Crystal record: CrSb3Se6S2 (C2/m)

CrSb3Se6S2 was built from CrSb3S8 (R-3m) by replacing 75% of the S by Se in an ordered pattern.

How was it computed?
r2SCAN+rVV10: meta-GGA DFT (VASP), gave the structure
rev-vdW-DF2: plane-wave DFT (VASP), relaxed for itself

Computing times, on virtual CPUs of a shared Intel Xeon server
Method | k-points | One run
r2SCAN+rVV10 (VASP) | 5×5×5 | not given
rev-vdW-DF2 (VASP) | 5×5×5 | not given
mBEEF (VASP) | 5×5×5 | not given
revTPSS (VASP) | 5×5×5 | not given
HSE06 (VASP) | 3×3×3 | not given
PBEsol+DMFT (w2dynamics) | 6×6×6 | 21 min on 8 CPUs
One run is the wall time to compute the 12-atom cell from scratch, at fixed geometry with those k-points, plus any analysis of its bands, orbitals and charges, which differs between methods. DMFT's k-points and times are for primitive cells, which can have fewer atoms, and one run covers its bands and all the iterations of its loop.

r2SCAN+rVV10 tends to overstate a metal's moments. The formation energy's elemental references include the S8 molecule. The density of states is a broadened average over interpolated bands, and can be 20% or more from the value at the Fermi level itself. The spins were started parallel, and another order may lie lower. The k-mesh alone can make changes of about 3% in the density of states, so its trend here is hardly resolved.

What does the calculation predict?
Formation energy (eV/atom): r2SCAN+rVV10 gives −0.367, rev-vdW-DF2 gives −0.284
Spin moment per atom (μB): r2SCAN+rVV10 gives 0.18, rev-vdW-DF2 gives 0.15
Volume per atom (Å³): r2SCAN+rVV10 gives 24.67, rev-vdW-DF2 gives 24.68
Density of states within 0.4 eV of E_F (states/eV per atom): r2SCAN+rVV10 gives 0.29, rev-vdW-DF2 gives 0.34

It has no band gap in r2SCAN+rVV10, and the states at the Fermi level are mainly Se p and Sb s. Dynamical mean-field theory (PBEsol+DMFT in w2dynamics; U = 4.5 eV and J = 0.7 eV on Cr d; a static U of 3 eV on S p and 2 eV on Sb p and 3 eV on Se p) describes the paramagnet at 600 K. Such results depend on U and J, and some true Mott insulators stay metals. The paramagnet is a bad metal, in which d electrons of Cr scatter too strongly to form quasiparticles, so it has no mass enhancement. It has unscreened d moments of up to 2.7 μB.

Where are the atoms?
data_CrSb3Se6S2
_symmetry_space_group_name_H-M 'C2/m'
_symmetry_Int_Tables_number 12
_cell_length_a 12.91
_cell_length_b 7.503
_cell_length_c 7.468
_cell_angle_alpha 90
_cell_angle_beta 125.07
_cell_angle_gamma 90
loop_
_atom_site_label
_atom_site_fract_x
_atom_site_fract_y
_atom_site_fract_z
Se1 0.2421 0 0.7232
Se2 0.0069 0.2347 0.2529
S1 0.2284 0 0.2204
Cr1 0 0 0
Sb1 0 0.5 0
Sb2 0.25 0.25 0